Relaxed structures: InSiTe3

In InSiTe3, one Te atom in 18 was replaced by Be or Rh. All runs used one cell of 30 atoms, in which the atoms and the lattice relaxed.

Be substituting for Te in InSiTe3 (P-31m), 1 in 18, relaxed in r2SCAN+D3(BJ):
30
Lattice="7.1383 0 7.0621 -3.716 5.9887 7.2134 -3.716 -5.9887 7.2134" pbc="T T T"
Si -0.046 0 1.093
Te 4.309 0 5.026
Te 0.967 -2.147 5.388
Te -2.542 0 5.417
Te 0.967 2.147 5.388
Te -2.541 -4.163 5.47
Te -2.541 4.163 5.47
Si -0.14 0 6.124
In 3.461 -2.008 7.108
In 3.461 2.008 7.108
In -3.618 -2.051 7.331
In -3.618 2.051 7.331
Si -0.099 0 8.43
Te 2.334 0 9.054
Te -1.251 -2.139 9.163
Te -1.251 2.139 9.163
Te -2.321 0 12.342
Te 1.164 -2.09 12.481
Te 1.164 2.09 12.481
Si 0.003 0 13.181
Be -5.551 0 14.392
In -3.581 -1.724 14.601
In -3.581 1.724 14.601
Si 0.012 0 15.497
Te 2.128 -3.973 16.179
Te 2.128 3.973 16.179
Te -1.28 -1.98 16.334
Te 2.386 0 16.282
Te -1.28 1.98 16.334
Si -0.787 0 20.324

Be substituting for Te in InSiTe3 (P-31m), 1 in 18, relaxed in rVV10:
30
Lattice="7.2946 0 7.0092 -3.761 6.1105 7.1226 -3.761 -6.1105 7.1226" pbc="T T T"
Si -0.018 0 1.091
Te 4.417 0 4.895
Te -2.564 -4.261 5.334
Te 0.998 -2.189 5.262
Te -2.553 0 5.285
Te 0.998 2.189 5.262
Te -2.564 4.261 5.334
Si -0.112 0 6.01
In 3.542 -2.054 7.022
In 3.542 2.054 7.022
In -3.658 -2.097 7.238
In -3.658 2.097 7.238
Si -0.062 0 8.348
Te 2.403 0 9.018
Te -1.255 -2.146 9.152
Te -4.823 0 9.166
Te -1.255 2.146 9.152
Te -2.327 0 12.171
Te 1.231 -2.115 12.283
Te 1.231 2.115 12.283
Si 0.043 0 13.021
Be -5.611 0 14.174
In -3.638 -1.783 14.503
In -3.638 1.783 14.503
Si 0.059 0 15.368
Te 2.233 -4.072 16.069
Te 2.233 4.072 16.069
Te -1.228 -2.028 16.229
Te -1.228 2.028 16.229
Si -0.739 0 20.061

Rh substituting for Te in InSiTe3 (P-31m), 1 in 18, spin-polarized, relaxed in r2SCAN+D3(BJ):
30
Lattice="6.9578 0 7.3092 -3.3307 6.1719 7.1531 -3.3307 -6.1719 7.1531" pbc="T T T"
Te 1.326 -2.051 5.41
Te -2.245 0 5.375
Te 1.326 2.051 5.41
Te 4.619 0 5.546
Si 0.123 0 6.169
In -0.305 -3.827 6.979
In -0.305 3.827 6.979
In 3.585 -2.046 7.443
In 3.585 2.046 7.443
Si 0.147 0 8.484
Te -4.091 -4.279 8.952
Te -4.091 4.279 8.952
Te -1.121 -2.025 9.191
Te -1.121 2.025 9.191
Te 2.509 0 9.316
Te 4.589 -3.975 12.268
Te 4.589 3.975 12.268
Te 1.256 -2.058 12.643
Te -2.34 0 12.623
Te 1.256 2.058 12.643
Si 0.041 0 13.405
In 3.515 -2.017 14.539
In 3.515 2.017 14.539
Si -5.742 0 15.235
Rh -3.324 0 15.304
Si 0.039 0 15.712
Te -1.39 -1.933 16.362
Te 2.435 0 16.44
Te -1.39 1.933 16.362
Si 0.41 0 20.358

Rh substituting for Te in InSiTe3 (P-31m), 1 in 18, spin-polarized, relaxed in rVV10:
30
Lattice="7.118 0 7.2734 -3.3507 6.298 7.0641 -3.3507 -6.298 7.0641" pbc="T T T"
Te -2.217 0 5.247
Te 1.42 -2.074 5.306
Te 1.42 2.074 5.306
Te 4.73 0 5.518
Si 0.183 0 6.09
In -0.284 -3.893 6.849
In -0.284 3.893 6.849
In 3.687 -2.108 7.459
In 3.687 2.108 7.459
Si 0.192 0 8.441
Te -4.077 -4.383 8.936
Te -4.077 4.383 8.936
Te -1.094 -2.066 9.16
Te -1.094 2.066 9.16
Te 2.569 0 9.359
Te 4.714 -4.073 12.07
Te 4.714 4.073 12.07
Te -2.285 0 12.379
Te 1.348 -2.098 12.451
Te 1.348 2.098 12.451
Si 0.125 0 13.225
In 3.646 -2.067 14.41
In 3.646 2.067 14.41
Si -5.723 0 15.089
Rh -3.276 0 15.087
Si 0.095 0 15.567
Te -1.402 -1.926 16.26
Te 2.535 0 16.337
Te -1.402 1.926 16.26
Si 0.523 0 20.156
